Relaxed structures: Ga2Se3

Hydrostatic pressure was applied to Ga2Se3. The atoms and the lattice relaxed at each pressure.

Ga2Se3 (P6122), at 1.5 GPa, relaxed in PBEsol:
{"group": "P6_122", "cell": {"a": 6.604, "c": 18.753}, "sites": [["Ga", "12c", 0.0116, 0.3156, 0.0267], ["Se", "6a", 0, 0.3608, "5/6"], ["Se", "12c", 0.0578, 0.355, 0.1582]]}

Ga2Se3 (P6122), at 3 GPa, relaxed in PBEsol:
{"group": "P6_122", "cell": {"a": 6.549, "c": 18.423}, "sites": [["Ga", "12c", 0.0164, 0.3169, 0.0263], ["Se", "6a", 0, 0.3593, "5/6"], ["Se", "12c", 0.0657, 0.3596, 0.1595]]}

Ga2Se3 (P6122), at 4.5 GPa, relaxed in PBEsol:
{"group": "P6_122", "cell": {"a": 6.503, "c": 18.151}, "sites": [["Ga", "12c", 0.0195, 0.318, 0.0257], ["Se", "6a", 0, 0.359, "5/6"], ["Se", "12c", 0.0714, 0.3624, 0.1604]]}

Ga2Se3 (P6122), at 6 GPa, relaxed in PBEsol:
{"group": "P6_122", "cell": {"a": 6.464, "c": 17.909}, "sites": [["Ga", "12c", 0.0221, 0.3192, 0.0249], ["Se", "6a", 0, 0.3589, "5/6"], ["Se", "12c", 0.0761, 0.3646, 0.1611]]}
